Computed properties of PdPtSbCd (P3m1)

This crystal was modelled from PdPtSbBi (P3m1; itself made from BiPd by substitution) by replacing Bi by Cd.

Structure relaxed by PBE in the program VASP. Relaxed separately: the machine-learned potential PET-MAD-S 1.6.

Computing times, on virtual CPUs of a shared server
Method | k-points | One run
PBE (VASP) | 10×10×7 | 56 s on 1 CPU
revTPSS (VASP) | 10×10×7 | 3.2 min on 1 CPU
PET-MAD-S 1.6 | n/a | under 1 s on 1 CPU
One run is the wall time to compute the 4-atom cell from scratch, at fixed geometry with those k-points, plus any analysis of its bands, orbitals and charges, which differs between methods.

The density of states is a broadened average over interpolated bands, and can be 20% or more from the value at the Fermi level itself. The Fermi velocity is from interpolated bands, which at times puts it 10 to 20% too low.

Property | PBE | PET-MAD-S 1.6
Formation energy (eV/atom) | −0.331 | −0.390
Volume per atom (Å³) | 20.78 | 20.34
Bulk modulus (GPa) | n/a | 109
Density of states at E_F (states/eV per atom) | 0.46 | n/a
Mean Fermi velocity (10⁵ m/s) | 7.9 | n/a

It has no band gap in PBE.

At 0 K, PET-MAD-S 1.6 finds no imaginary vibration in a supercell of 32 atoms.

{"space_group": "P3m1 (No. 156)", "abc_angstrom": [4.146, 4.146, 5.583], "angles": [90, 90, 120], "sites": [["Pd", "1a", 0, 0, 0.5014], ["Sb", "1c", 0.6667, 0.3333, 0.7576], ["Pt", "1a", 0, 0, 0.9925], ["Cd", "1b", 0.3333, 0.6667, 0.2484]]}